Relaxed structures: TaW2Mo2N5

The amount of C in TaW2Mo2N5 was varied, by putting it in place of one N atom (next to 6 W) in cells of 40 and 10 atoms. In each cell the atoms and the lattice relaxed.

C substituting for N (next to 6 W) in TaW2Mo2N5 (P-6m2), 5% C, relaxed in PBE:
{"group": "P-6m2", "cell": {"a": 5.788, "c": 14.36}, "sites": [["C", "1a", 0, 0, 0], ["Mo", "2i", "2/3", "1/3", 0.299], ["Mo", "6n", 0.1674, 0.3347, 0.2991], ["N", "2g", 0, 0, 0.1974], ["N", "2g", 0, 0, 0.3992], ["N", "3j", 0.0015, 0.5007, 0], ["N", "6n", 0.5, 0.0001, 0.3997], ["N", "6n", 0.501, 0.0021, 0.1966], ["Ta", "1f", "2/3", "1/3", 0.5], ["Ta", "3k", 0.1667, 0.3334, 0.5], ["W", "2i", "2/3", "1/3", 0.1], ["W", "6n", 0.1657, 0.3313, 0.0997]]}

C substituting for N (next to 6 W) in TaW2Mo2N5 (P-6m2), 20% C, relaxed in PBE:
10
Lattice="2.9023 0 0 -1.4512 2.5135 0 0 0 14.3034" pbc="T T T"
C 1.451 0.838 0
W 0 0 1.414
N 1.451 0.838 2.817
Mo 0 0 4.275
N 1.451 0.838 5.711
Ta 0 0 7.152
N 1.451 0.838 8.592
Mo 0 0 10.028
N 1.451 0.838 11.486
W 0 0 12.889
